Crystal record: MnCd2Al (Fm-3m)

MnCd2Al was derived from MnAu2Al (Fm-3m) by replacing Au by Cd.

Method
We optimised the atoms and lattice with plane-wave PBEsol in GPAW, keeping the symmetry. We then ran all-electron PBE+SOC (Elk) on the result. For comparison we relaxed it with the machine-learned potential PET-OMat-S.

Computing times, on virtual CPUs of a shared server
Method | k-points | One run
PBEsol (GPAW) | 11×11×11 | 2.2 min on 2 CPUs
PBE+SOC (Elk) | 11×11×11 | not given
r2SCAN (VASP) | 11×11×11 | not given
PET-OMat-S | n/a | under 1 s on 1 CPU
One run is the wall time to compute the 4-atom cell from scratch, at fixed geometry with those k-points, plus any analysis of its bands, orbitals and charges, which differs between methods.

A machine-learned potential finds that this structure, once disturbed, distorts and gains at least 95 meV per atom. The density of states is a broadened average over interpolated bands, and can be 20% or more from the value at the Fermi level itself. The formation energy's elemental references include antiferromagnetic fcc Mn. Bulk MnCd2Al was computed with parallel spins. At its relaxed geometry under PBEsol, one antiparallel start ends within 15 meV per magnetic atom, so the true order is left open.

Properties
Property | PBEsol | PBE+SOC | PET-OMat-S
Formation energy (eV/atom) | 0.307 | n/a | 0.261
Spin moment per atom (μB) | 0.88 | 0.89 | n/a
Volume per atom (Å³) | 17.33 | n/a | 18.50
Density of states at E_F (states/eV per atom) | 0.60 | 0.59 | n/a
Highest phonon at Γ (cm⁻¹) | n/a | n/a | 188

It has no band gap in PBEsol, and the states at the Fermi level are mainly Mn d.

Stability
At 0 K, PBEsol in the program VASP finds no imaginary vibration at the zone centre, though PET-OMat-S finds it unstable against strain. In PBEsol it is unstable against its elements.

Structure
The crystal is cubic, Fm-3m (No. 225), with a = 6.521 Å. Its sites are Al 4a (0, 0, 0); Mn 4b (0, 0, 1/2); Cd 8c (1/4, 1/4, 1/4).